Crystal record: NiPdGe (P-62m)

This crystal was derived from IrPdGe (P-62m; itself made from PdNiSi by substitution) by replacing Ir by Ni.

VASP relaxed the cell in PBE, with PBE PAW potentials (Ni, Ge_d, Pd), a 500 eV cutoff, Gaussian smearing of 0.1 eV. A copy was also relaxed with the machine-learned potential SevenNet-l3i5.

Computing times, on virtual CPUs of a shared server
Method | k-points | One run
PBE (VASP) | 5×5×8 | 2.3 min on 1 CPU
SevenNet-l3i5 | n/a | 1 s on 1 CPU
One run is the wall time to compute the 9-atom cell from scratch, at fixed geometry with those k-points, plus any analysis of its bands, orbitals and charges, which differs between methods.

The density of states is a broadened average over interpolated bands, and can be 20% or more from the value at the Fermi level itself. The properties listed below are for a state with no moment on Ni.

The crystal is hexagonal (P-62m). Its primitive cell in extended XYZ format, in Å:
9
Lattice="6.3358 0 0 -3.1679 5.4869 0 0 0 3.5709" pbc="T T T"
Ge 3.168 1.829 3.571
Ge 0 3.658 3.571
Ge 0 0 1.785
Pd 1.273 2.206 1.785
Pd 3.789 0 1.785
Pd -1.894 3.281 1.785
Ni 2.363 4.092 0
Ni 1.61 0 0
Ni -0.805 1.395 0

At 0 K, SevenNet-l3i5 finds a vibration that is very soft or unstable.

Property | PBE | SevenNet-l3i5
Formation energy (eV/atom) | −0.419 | −0.428
Volume per atom (Å³) | 13.79 | 13.86
Bulk modulus (GPa) | n/a | 154
Density of states at E_F (states/eV per atom) | 0.32 | n/a

It has no band gap in PBE, and the states at the Fermi level are mainly Ni d and Pd d.